Relaxed structures: Cd2ZnCl6

The amount of Ga in Cd2ZnCl6 was varied, by putting it in place of one Cd atom in cells of 36 and 18 atoms. In each cell the atoms and the lattice relaxed.

Cd2ZnCl6 (P-3m1), relaxed in PBE+D3(BJ) (VASP):
{"group": "P-3m1", "cell": {"a": 3.744, "c": 17.597}, "sites": [["Cd", "2d", "1/3", "2/3", 0.1703], ["Cl", "2c", 0, 0, 0.2559], ["Cl", "2d", "1/3", "2/3", 0.4263], ["Cl", "2d", "1/3", "2/3", 0.9153], ["Zn", "1b", 0, 0, 0.5]]}

Ga substituting for Cd in Cd2ZnCl6 (P-3m1), 12.5% Ga, spin-polarized, relaxed in r2SCAN+D3(BJ) (VASP):
{"group": "P3m1", "cell": {"a": 7.434, "c": 17.521}, "sites": [["Cd", "1b", "1/3", "2/3", 0.1701], ["Cd", "3d", 0.3334, 0.1667, 0.1703], ["Cd", "3d", 0.5, 0, 0.8296], ["Cl", "1a", 0, 0, 0.0847], ["Cl", "1a", 0, 0, 0.5737], ["Cl", "1b", "1/3", "2/3", 0.4266], ["Cl", "1b", "1/3", "2/3", 0.915], ["Cl", "1c", "2/3", "1/3", 0.2561], ["Cl", "1c", "2/3", "1/3", 0.7441], ["Cl", "3d", 0.0001, 0.5, 0.5739], ["Cl", "3d", 0.1647, 0.3293, 0.7444], ["Cl", "3d", 0.1667, 0.3335, 0.2561], ["Cl", "3d", 0.3291, 0.1645, 0.9146], ["Cl", "3d", 0.3334, 0.1667, 0.4265], ["Cl", "3d", 0.5001, 0.0002, 0.0844], ["Ga", "1a", 0, 0, 0.8293], ["Zn", "1c", "2/3", "1/3", 0.5002], ["Zn", "3d", 0.1667, 0.3333, 0.5002]]}

Ga substituting for Cd in Cd2ZnCl6 (P-3m1), 12.5% Ga, spin-polarized, relaxed in PBE+D3(BJ) (VASP):
{"group": "P3m1", "cell": {"a": 7.471, "c": 17.614}, "sites": [["Cd", "1b", "1/3", "2/3", 0.1701], ["Cd", "3d", 0.3334, 0.1667, 0.1702], ["Cd", "3d", 0.5, 0, 0.8297], ["Cl", "1a", 0, 0, 0.0845], ["Cl", "1a", 0, 0, 0.5739], ["Cl", "1b", "1/3", "2/3", 0.4264], ["Cl", "1b", "1/3", "2/3", 0.9152], ["Cl", "1c", "2/3", "1/3", 0.256], ["Cl", "1c", "2/3", "1/3", 0.7442], ["Cl", "3d", 0, 0.5, 0.5741], ["Cl", "3d", 0.1652, 0.3304, 0.7444], ["Cl", "3d", 0.1667, 0.3334, 0.256], ["Cl", "3d", 0.33, 0.165, 0.9148], ["Cl", "3d", 0.3334, 0.1667, 0.4263], ["Cl", "3d", 0.5001, 0.0002, 0.0843], ["Ga", "1a", 0, 0, 0.8294], ["Zn", "1c", "2/3", "1/3", 0.5002], ["Zn", "3d", 0.1667, 0.3333, 0.5002]]}

Ga substituting for Cd in Cd2ZnCl6 (P-3m1), 25% Ga, spin-polarized, relaxed in r2SCAN+D3(BJ) (VASP):
18
Lattice="1.8552 3.2132 0 1.8552 -3.2132 0 0 0 -35.0417" pbc="T T T"
Cl 1.855 -1.071 -33.561
Cd 1.855 1.071 -32.055
Cl 0 0 -30.549
Cl 1.855 1.071 -27.567
Zn 0 0 -26.274
Cl 1.855 -1.071 -24.98
Cl 0 0 -21.98
Cd 1.855 -1.071 -20.473
Cl 1.855 1.071 -18.964
Cl 1.855 -1.071 -15.982
Ga 1.855 1.071 -14.524
Cl 0 0 -13.068
Cl 1.855 1.071 -10.092
Zn 0 0 -8.799
Cl 1.855 -1.071 -7.505
Cl 0 0 -4.507
Cd 1.855 -1.071 -3.001
Cl 1.855 1.071 -1.494

Ga substituting for Cd in Cd2ZnCl6 (P-3m1), 25% Ga, spin-polarized, relaxed in PBE+D3(BJ) (VASP):
18
Lattice="1.8644 3.2292 0 1.8644 -3.2292 0 0 0 -35.2329" pbc="T T T"
Cl 1.864 -1.076 -33.754
Cd 1.864 1.076 -32.24
Cl 0 0 -30.726
Cl 1.864 1.076 -27.732
Zn 0 0 -26.429
Cl 1.864 -1.076 -25.126
Cl 0 0 -22.113
Cd 1.864 -1.076 -20.597
Cl 1.864 1.076 -19.08
Cl 1.864 -1.076 -16.082
Ga 1.864 1.076 -14.61
Cl 0 0 -13.138
Cl 1.864 1.076 -10.122
Zn 0 0 -8.817
Cl 1.864 -1.076 -7.514
Cl 0 0 -4.52
Cd 1.864 -1.076 -3.006
Cl 1.864 1.076 -1.492
